Crystal record: ReVS2Se2 (P-6m2)

This crystal was modelled from WVS2Se2 (P-6m2; itself made from WS2 by substitution) by replacing W by Re.

Method
Structure relaxed by PBE+D3(BJ) in the program VASP. Also run on that structure: r2SCAN+rVV10 (VASP), revPBE (GPAW) and all-electron LDA (FLEUR).

Computing times, on virtual CPUs of a shared server
Method | k-points | One run
PBE+D3(BJ) (VASP) | 13×13×3 | not given
revPBE (GPAW) | 13×13×3 | 3.9 min on 2 CPUs
LDA (FLEUR) | 13×13×3 | not given
r2SCAN+rVV10 (VASP) | 13×13×3 | not given
One run is the wall time to compute the 6-atom cell from scratch, at fixed geometry with those k-points, plus any analysis of its bands, orbitals and charges, which differs between methods.

A machine-learned potential finds that this structure, once disturbed, distorts and gains at least 28 meV per atom. The density of states is a broadened average over interpolated bands, and can be 20% or more from the value at the Fermi level itself. The formation energy's elemental references include the S8 molecule. Bulk ReVS2Se2 was computed with parallel spins. At its relaxed geometry under PBE+D3(BJ), one antiparallel start ends within 15 meV per magnetic atom, so the true order is left open.

Properties
Property | Method and value
Formation energy (eV/atom) | PBE+D3(BJ) gives −0.544
Spin moment per atom (μB) | PBE+D3(BJ) gives 0.18, r2SCAN+rVV10 gives 0.23, revPBE gives 0.11, LDA gives 0.00
Volume per atom (Å³) | PBE+D3(BJ) gives 18.20
Density of states at E_F (states/eV per atom) | PBE+D3(BJ) gives 0.64, r2SCAN+rVV10 gives 0.43, revPBE gives 0.74, LDA gives 0.92

It has no band gap in PBE+D3(BJ), and the states at the Fermi level are mainly Re d and V d.

Structure
data_ReVS2Se2
_symmetry_space_group_name_H-M 'P-6m2'
_symmetry_Int_Tables_number 187
_cell_length_a 3.254
_cell_length_b 3.254
_cell_length_c 11.903
_cell_angle_alpha 90
_cell_angle_beta 90
_cell_angle_gamma 120
loop_
_atom_site_label
_atom_site_fract_x
_atom_site_fract_y
_atom_site_fract_z
S1 0.6667 0.3333 0.3755
V1 0.6667 0.3333 0
Se1 0 0 0.1342
Re1 0 0 0.5